Relaxed structures: CaNiIn4

Films of CaNiIn4 with (110) faces were cut to different thicknesses. Each has the bulk's composition, and bare surfaces. The in-plane lattice was held at the bulk's, and all atoms relaxed.

CaNiIn4 (Cmcm), relaxed in r2SCAN:
{"group": "Cmcm", "cell": {"a": 4.407, "b": 16.654, "c": 7.316}, "sites": [["Ca", "4c", 0, 0.3752, 0.75], ["In", "4a", 0, 0, 0], ["In", "4c", 0, 0.4273, 0.25], ["In", "8f", 0, 0.1879, 0.5484], ["Ni", "4c", 0, 0.2737, 0.25]]}

CaNiIn4 (Cmcm), relaxed in PBEsol:
{"group": "Cmcm", "cell": {"a": 4.372, "b": 16.536, "c": 7.25}, "sites": [["Ca", "4c", 0, 0.3748, 0.75], ["In", "4a", 0, 0, 0], ["In", "4c", 0, 0.4281, 0.25], ["In", "8f", 0, 0.1873, 0.5477], ["Ni", "4c", 0, 0.2739, 0.25]]}

CaNiIn4 (Cmcm), relaxed in r2SCAN+rVV10:
{"group": "Cmcm", "cell": {"a": 4.383, "b": 16.566, "c": 7.27}, "sites": [["Ca", "4c", 0, 0.3752, 0.75], ["In", "4a", 0, 0, 0], ["In", "4c", 0, 0.4276, 0.25], ["In", "8f", 0, 0.1876, 0.5481], ["Ni", "4c", 0, 0.2737, 0.25]]}

The (110) surface of CaNiIn4 (Cmcm), 4.2 Å film, relaxed in r2SCAN:
12
Lattice="7.3171 0 0 0 8.6134 0 0 0 16.6189" pbc="T T F"
In 1.829 0.677 6.774
Ca 5.488 1.397 7.028
In 4.019 4.394 7.186
In 6.956 4.394 7.186
Ni 1.829 3.151 7.403
In 0 7.488 8.309
In 3.659 7.488 8.309
Ni 5.488 3.212 9.216
In 0.361 1.969 9.433
In 3.298 1.969 9.433
Ca 1.829 4.966 9.591
In 5.488 5.686 9.845

The (110) surface of CaNiIn4 (Cmcm), 4.2 Å film, relaxed in PBEsol:
12
Lattice="7.2499 0 0 0 8.5521 0 0 0 16.6189" pbc="T T F"
In 1.812 0.677 6.759
Ca 5.437 1.398 7.03
In 3.97 4.391 7.182
In 6.904 4.391 7.182
Ni 1.812 3.123 7.45
In 0 7.435 8.309
In 3.625 7.435 8.309
Ni 5.437 3.194 9.169
In 0.346 1.926 9.437
In 3.279 1.926 9.437
Ca 1.812 4.919 9.589
In 5.437 5.64 9.86

The (110) surface of CaNiIn4 (Cmcm), 4.2 Å film, relaxed in r2SCAN+rVV10:
12
Lattice="7.2695 0 0 0 8.5687 0 0 0 16.6189" pbc="T T F"
In 1.817 0.669 6.756
Ca 5.452 1.397 6.999
In 3.985 4.394 7.194
In 6.919 4.394 7.194
Ni 1.817 3.128 7.418
In 0 7.449 8.309
In 3.635 7.449 8.309
Ni 5.452 3.201 9.201
In 0.35 1.936 9.425
In 3.284 1.936 9.425
Ca 1.817 4.933 9.62
In 5.452 5.661 9.863

The (110) surface of CaNiIn4 (Cmcm), 8.5 Å film, relaxed in r2SCAN:
24
Lattice="7.3171 0 0 0 8.6134 0 0 0 20.8455" pbc="T T F"
In 1.829 0.779 6.515
Ca 5.488 1.475 6.862
Ni 1.829 3.151 7.428
In 4.005 4.503 7.378
In 6.97 4.503 7.378
In 3.71 7.444 8.133
In 7.265 7.444 8.133
In 0.335 1.867 9.155
In 3.323 1.867 9.155
Ni 5.488 3.267 9.436
Ca 1.829 4.952 9.811
In 5.488 5.754 10.161
In 1.829 8.097 10.684
Ca 5.488 0.285 11.035
Ni 1.829 1.971 11.409
In 3.994 3.37 11.69
In 6.982 3.37 11.69
In 0.052 6.407 12.713
In 3.607 6.407 12.713
Ni 5.488 2.086 13.418
In 0.347 0.734 13.468
In 3.312 0.734 13.468
Ca 1.829 3.762 13.984
In 5.488 4.458 14.331

The (110) surface of CaNiIn4 (Cmcm), 8.5 Å film, relaxed in PBEsol:
24
Lattice="7.2499 0 0 0 8.5521 0 0 0 20.8455" pbc="T T F"
In 1.812 0.749 6.553
Ca 5.437 1.477 6.888
Ni 1.812 3.12 7.449
In 3.965 4.477 7.403
In 6.909 4.477 7.403
In 3.708 7.393 8.143
In 7.167 7.393 8.143
In 0.325 1.84 9.167
In 3.3 1.84 9.167
Ni 5.437 3.255 9.437
Ca 1.812 4.906 9.806
In 5.437 5.729 10.191
In 1.812 8.023 10.654
Ca 5.437 0.294 11.039
Ni 1.812 1.945 11.408
In 3.95 3.36 11.679
In 6.925 3.36 11.679
In 0.083 6.359 12.702
In 3.542 6.359 12.702
In 0.34 0.723 13.442
In 3.285 0.723 13.442
Ni 5.437 2.08 13.397
Ca 1.812 3.723 13.958
In 5.437 4.451 14.293

The (110) surface of CaNiIn4 (Cmcm), 8.5 Å film, relaxed in r2SCAN+rVV10:
24
Lattice="7.2695 0 0 0 8.5687 0 0 0 20.8455" pbc="T T F"
In 1.817 0.754 6.532
Ca 5.452 1.473 6.85
Ni 1.817 3.126 7.429
In 3.977 4.487 7.387
In 6.928 4.487 7.387
In 3.702 7.407 8.15
In 7.202 7.407 8.15
In 0.329 1.853 9.159
In 3.306 1.853 9.159
Ni 5.452 3.256 9.439
Ca 1.817 4.924 9.811
In 5.452 5.729 10.173
In 1.817 8.05 10.673
Ca 5.452 0.287 11.035
Ni 1.817 1.954 11.407
In 3.964 3.357 11.687
In 6.941 3.357 11.687
In 0.068 6.372 12.696
In 3.567 6.372 12.696
Ni 5.452 2.084 13.416
In 0.342 0.723 13.459
In 3.293 0.723 13.459
Ca 1.817 3.737 13.995
In 5.452 4.456 14.313

The (110) surface of CaNiIn4 (Cmcm), 12.7 Å film, relaxed in r2SCAN:
36
Lattice="7.3171 0 0 0 8.6134 0 0 0 25.0721" pbc="T T F"
In 1.829 0.699 6.567
Ca 5.488 1.505 6.88
In 4.006 4.463 7.343
In 6.969 4.463 7.343
Ni 1.829 3.117 7.375
In 3.802 7.407 8.037
In 7.174 7.407 8.037
In 0.347 1.91 9.169
In 3.311 1.91 9.169
Ni 5.488 3.226 9.515
Ca 1.829 4.934 9.815
In 5.488 5.722 10.028
In 1.829 8.097 10.505
Ca 5.488 0.28 10.95
Ni 1.829 1.933 11.43
In 4.005 3.368 11.764
In 6.97 3.368 11.764
In 0 6.363 12.536
In 3.659 6.363 12.536
In 0.347 0.744 13.308
In 3.312 0.744 13.308
Ni 5.488 2.179 13.642
Ca 1.829 3.832 14.122
In 5.488 4.629 14.567
In 1.829 7.003 15.044
Ca 5.488 7.791 15.257
Ni 1.829 0.886 15.557
In 4.006 2.202 15.903
In 6.97 2.202 15.903
In 0.144 5.318 17.035
In 3.515 5.318 17.035
Ni 5.488 0.994 17.697
In 0.348 8.262 17.729
In 3.311 8.262 17.729
Ca 1.829 2.607 18.192
In 5.488 3.413 18.505

The (110) surface of CaNiIn4 (Cmcm), 12.7 Å film, relaxed in PBEsol:
36
Lattice="7.2499 0 0 0 8.5521 0 0 0 25.0721" pbc="T T F"
In 1.812 0.702 6.597
Ca 5.437 1.506 6.924
Ni 1.812 3.104 7.416
In 3.969 4.447 7.385
In 6.906 4.447 7.385
In 3.757 7.37 8.074
In 7.118 7.37 8.074
In 0.338 1.881 9.193
In 3.287 1.881 9.193
Ni 5.437 3.221 9.525
Ca 1.812 4.884 9.834
In 5.437 5.707 10.056
In 1.812 8.023 10.529
Ca 5.437 0.29 10.967
Ni 1.812 1.918 11.438
In 3.965 3.353 11.77
In 6.91 3.353 11.77
In 0 6.317 12.536
In 3.625 6.317 12.536
In 0.34 0.729 13.303
In 3.285 0.729 13.303
Ni 5.437 2.164 13.634
Ca 1.812 3.792 14.105
In 5.437 4.612 14.543
In 1.812 6.928 15.016
Ca 5.437 7.751 15.238
Ni 1.812 0.862 15.547
In 3.963 2.201 15.879
In 6.912 2.201 15.879
In 0.132 5.265 16.998
In 3.493 5.265 16.998
Ni 5.437 0.979 17.656
In 0.344 8.188 17.688
In 3.281 8.188 17.688
Ca 1.812 2.576 18.148
In 5.437 3.38 18.475

The (110) surface of CaNiIn4 (Cmcm), 12.7 Å film, relaxed in r2SCAN+rVV10:
36
Lattice="7.2695 0 0 0 8.5687 0 0 0 25.0721" pbc="T T F"
In 1.817 0.694 6.574
Ca 5.452 1.498 6.877
Ni 1.817 3.1 7.387
In 3.978 4.451 7.367
In 6.927 4.451 7.367
In 3.768 7.379 8.072
In 7.136 7.379 8.072
In 0.343 1.891 9.178
In 3.292 1.891 9.178
Ni 5.452 3.218 9.518
Ca 1.817 4.905 9.83
In 5.452 5.703 10.044
In 1.817 8.048 10.528
Ca 5.452 0.281 10.958
Ni 1.817 1.922 11.434
In 3.978 3.354 11.764
In 6.926 3.354 11.764
In 0 6.33 12.536
In 3.635 6.33 12.536
In 0.343 0.737 13.308
In 3.292 0.737 13.308
Ni 5.452 2.168 13.639
Ca 1.817 3.809 14.114
In 5.452 4.611 14.544
In 1.817 6.957 15.028
Ca 5.452 7.754 15.242
Ni 1.817 0.873 15.554
In 3.977 2.2 15.894
In 6.927 2.2 15.894
In 0.133 5.281 17.001
In 3.502 5.281 17.001
Ni 5.452 0.991 17.685
In 0.343 8.208 17.705
In 3.292 8.208 17.705
Ca 1.817 2.593 18.195
In 5.452 3.397 18.498
